Relaxed structures: Ir3Ge

Films of Ir3Ge with (101) faces were cut to different thicknesses. Each has the bulk's composition, and bare surfaces. The in-plane lattice was held at the bulk's, and all atoms relaxed.

The (101) surface of Ir3Ge (I4/mcm), 4.4 Å film, relaxed in r2SCAN:
8
Lattice="5.2818 0 0 -2.6409 4.8705 0 0 0 15.7553" pbc="T T F"
Ge 0.149 3.012 6.433
Ir 1.693 0.348 6.731
Ir 2.613 3.188 6.843
Ir 4.35 0.815 7.074
Ir 0.932 2.043 8.682
Ir 0.028 4.54 8.912
Ir 3.588 2.51 9.024
Ge 2.492 4.716 9.322

The (101) surface of Ir3Ge (I4/mcm), 4.4 Å film, relaxed in PBEsol:
8
Lattice="5.261 0 0 -2.6305 4.8566 0 0 0 15.7553" pbc="T T F"
Ge 0.142 3.025 6.441
Ir 1.667 0.373 6.726
Ir 2.607 3.187 6.859
Ir 4.321 0.823 7.072
Ir 0.94 2.026 8.683
Ir 0.023 4.519 8.896
Ir 3.594 2.477 9.029
Ge 2.488 4.682 9.315

The (101) surface of Ir3Ge (I4/mcm), 6.6 Å film, relaxed in r2SCAN:
12
Lattice="5.2818 0 0 -2.6409 4.8705 0 0 0 17.9665" pbc="T T F"
Ge 0.135 3.095 6.533
Ir 1.642 0.401 6.698
Ir 2.601 3.148 6.872
Ir 4.243 0.902 7.05
Ir 0.944 1.999 8.704
Ir 0.014 4.579 8.983
Ge 2.632 4.579 8.983
Ir 3.585 2.287 9.262
Ir 1.602 3.385 10.917
Ir -0.04 1.139 11.094
Ir -0.999 3.886 11.269
Ge 2.776 1.192 11.434

The (101) surface of Ir3Ge (I4/mcm), 6.6 Å film, relaxed in PBEsol:
12
Lattice="5.261 0 0 -2.6305 4.8566 0 0 0 17.9665" pbc="T T F"
Ge 0.128 3.09 6.537
Ir 1.628 0.416 6.697
Ir 2.6 3.137 6.874
Ir 4.224 0.893 7.058
Ir 0.953 2 8.709
Ir 0.001 4.566 8.983
Ge 2.623 4.566 8.983
Ir 3.583 2.275 9.258
Ir 1.594 3.381 10.909
Ir -0.03 1.138 11.092
Ir -1.002 3.859 11.269
Ge 2.759 1.184 11.43

The (101) surface of Ir3Ge (I4/mcm), 8.8 Å film, relaxed in r2SCAN:
16
Lattice="5.2818 0 0 -2.6409 4.8705 0 0 0 20.1777" pbc="T T F"
Ge 0.192 3.085 6.532
Ir 1.683 0.402 6.686
Ir 2.655 3.169 6.857
Ir 4.266 0.917 7.05
Ir 0.984 1.978 8.698
Ir 0.014 4.52 8.997
Ge 2.651 4.595 8.99
Ir 3.634 2.304 9.261
Ir 1.648 3.412 10.917
Ge 2.63 1.121 11.188
Ir -0.014 1.195 11.18
Ir -0.984 3.737 11.48
Ir 1.016 4.798 13.128
Ir 2.627 2.547 13.321
Ir 0.958 0.444 13.492
Ge -0.192 2.63 13.646

The (101) surface of Ir3Ge (I4/mcm), 8.8 Å film, relaxed in PBEsol:
16
Lattice="5.261 0 0 -2.6305 4.8566 0 0 0 20.1777" pbc="T T F"
Ge 0.184 3.085 6.542
Ir 1.668 0.419 6.688
Ir 2.654 3.162 6.868
Ir 4.245 0.909 7.061
Ir 0.991 1.977 8.707
Ir 0.016 4.506 8.99
Ge 2.648 4.583 9.001
Ir 3.633 2.292 9.26
Ir 1.628 3.407 10.917
Ge 2.613 1.116 11.176
Ir -0.016 1.194 11.187
Ir -0.991 3.722 11.471
Ir 1.016 4.79 13.117
Ir 2.607 2.538 13.309
Ir 0.963 0.424 13.49
Ge -0.184 2.614 13.636
